Relaxed structures: Bi2Se3

In Bi2Se3, one Bi atom in 14 was replaced by Be or K. All runs used one cell of 35 atoms, in which the atoms and the lattice relaxed.

Be substituting for Bi in Bi2Se3 (R-3m), 1 in 14, relaxed in r2SCAN+D3(BJ):
{"group": "R3", "cell": {"a": 10.855, "c": 29.303}, "sites": [["Be", "3a", 0, 0, 0.2788], ["Bi", "3a", 0, 0, 0.1136], ["Bi", "9b", 0.0403, 0.2377, 0.7796], ["Bi", "9b", 0.049, 0.2438, 0.9824], ["Bi", "9b", 0.1403, 0.7116, 0.1153], ["Bi", "9b", 0.1452, 0.7257, 0.3163], ["Se", "3a", 0, 0, 0.5021], ["Se", "3a", 0, 0, 0.7138], ["Se", "3a", 0, 0, 0.9297], ["Se", "9b", 0.0471, 0.2389, 0.3826], ["Se", "9b", 0.0485, 0.2382, 0.1675], ["Se", "9b", 0.0517, 0.2388, 0.5958], ["Se", "9b", 0.1429, 0.715, 0.7145], ["Se", "9b", 0.1429, 0.7155, 0.5015], ["Se", "9b", 0.1603, 0.71, 0.9319]]}

Be substituting for Bi in Bi2Se3 (R-3m), 1 in 14, relaxed in rVV10:
{"group": "R3", "cell": {"a": 11.088, "c": 29.172}, "sites": [["Be", "3a", 0, 0, 0.2776], ["Bi", "3a", 0, 0, 0.1146], ["Bi", "9b", 0.0398, 0.2377, 0.781], ["Bi", "9b", 0.0485, 0.2434, 0.9811], ["Bi", "9b", 0.1403, 0.7119, 0.1166], ["Bi", "9b", 0.1456, 0.726, 0.3149], ["Se", "3a", 0, 0, 0.5045], ["Se", "3a", 0, 0, 0.7137], ["Se", "3a", 0, 0, 0.9271], ["Se", "9b", 0.0468, 0.2385, 0.3824], ["Se", "9b", 0.0485, 0.2382, 0.1701], ["Se", "9b", 0.0524, 0.2392, 0.5931], ["Se", "9b", 0.1421, 0.7147, 0.5041], ["Se", "9b", 0.1432, 0.7156, 0.7144], ["Se", "9b", 0.162, 0.7092, 0.9298]]}

Be substituting for Bi in Bi2Se3 (R-3m), 1 in 14, relaxed in r2SCAN+D3(BJ)-ATM:
{"group": "R3", "cell": {"a": 10.865, "c": 29.46}, "sites": [["Be", "3a", 0, 0, 0.0066], ["Bi", "3a", 0, 0, 0.1724], ["Bi", "9b", 0.0449, 0.8068, 0.8374], ["Bi", "9b", 0.0589, 0.8119, 0.6358], ["Bi", "9b", 0.1361, 0.4289, 0.173], ["Bi", "9b", 0.1386, 0.4227, 0.9698], ["Se", "3a", 0, 0, 0.3555], ["Se", "3a", 0, 0, 0.5719], ["Se", "3a", 0, 0, 0.7842], ["Se", "9b", 0.0434, 0.827, 0.02], ["Se", "9b", 0.048, 0.8092, 0.2379], ["Se", "9b", 0.0493, 0.8098, 0.4513], ["Se", "9b", 0.141, 0.4272, 0.5697], ["Se", "9b", 0.1438, 0.4285, 0.7854], ["Se", "9b", 0.1462, 0.4279, 0.3561]]}

K substituting for Bi in Bi2Se3 (R-3m), 1 in 14, relaxed in r2SCAN+D3(BJ):
{"group": "R3", "cell": {"a": 10.994, "c": 29.097}, "sites": [["Bi", "3a", 0, 0, 0.8837], ["Bi", "9b", 0.0402, 0.8036, 0.353], ["Bi", "9b", 0.0466, 0.8095, 0.5529], ["Bi", "9b", 0.139, 0.4289, 0.887], ["Bi", "9b", 0.146, 0.4257, 0.6854], ["K", "3a", 0, 0, 0.6893], ["Se", "3a", 0, 0, 0.0697], ["Se", "3a", 0, 0, 0.2822], ["Se", "3a", 0, 0, 0.4991], ["Se", "9b", 0.0435, 0.8095, 0.9513], ["Se", "9b", 0.0522, 0.7807, 0.7416], ["Se", "9b", 0.0526, 0.8133, 0.1665], ["Se", "9b", 0.1368, 0.4317, 0.0718], ["Se", "9b", 0.1402, 0.4227, 0.284], ["Se", "9b", 0.1438, 0.4278, 0.4984]]}

K substituting for Bi in Bi2Se3 (R-3m), 1 in 14, relaxed in rVV10:
{"group": "R3", "cell": {"a": 11.229, "c": 28.916}, "sites": [["Bi", "3a", 0, 0, 0.2603], ["Bi", "9b", 0.0439, 0.2379, 0.9241], ["Bi", "9b", 0.0532, 0.241, 0.1224], ["Bi", "9b", 0.1378, 0.7085, 0.4553], ["Bi", "9b", 0.1429, 0.7135, 0.2579], ["K", "3a", 0, 0, 0.4538], ["Se", "3a", 0, 0, 0.0699], ["Se", "3a", 0, 0, 0.6463], ["Se", "3a", 0, 0, 0.8602], ["Se", "9b", 0.0404, 0.236, 0.735], ["Se", "9b", 0.0494, 0.2387, 0.3137], ["Se", "9b", 0.0501, 0.2441, 0.5255], ["Se", "9b", 0.1185, 0.7177, 0.0652], ["Se", "9b", 0.1429, 0.711, 0.8581], ["Se", "9b", 0.1457, 0.7185, 0.6459]]}

K substituting for Bi in Bi2Se3 (R-3m), 1 in 14, relaxed in r2SCAN+D3(BJ)-ATM:
{"group": "R3", "cell": {"a": 11.007, "c": 29.223}, "sites": [["Bi", "3a", 0, 0, 0.1161], ["Bi", "9b", 0.0432, 0.2376, 0.7795], ["Bi", "9b", 0.0538, 0.2409, 0.9816], ["Bi", "9b", 0.1368, 0.7066, 0.3138], ["Bi", "9b", 0.1428, 0.7132, 0.1136], ["K", "3a", 0, 0, 0.3107], ["Se", "3a", 0, 0, 0.5004], ["Se", "3a", 0, 0, 0.7178], ["Se", "3a", 0, 0, 0.9308], ["Se", "9b", 0.0382, 0.2349, 0.5953], ["Se", "9b", 0.0493, 0.2388, 0.1677], ["Se", "9b", 0.0509, 0.2441, 0.3828], ["Se", "9b", 0.1135, 0.719, 0.9254], ["Se", "9b", 0.1428, 0.7101, 0.7153], ["Se", "9b", 0.1465, 0.7192, 0.4997]]}
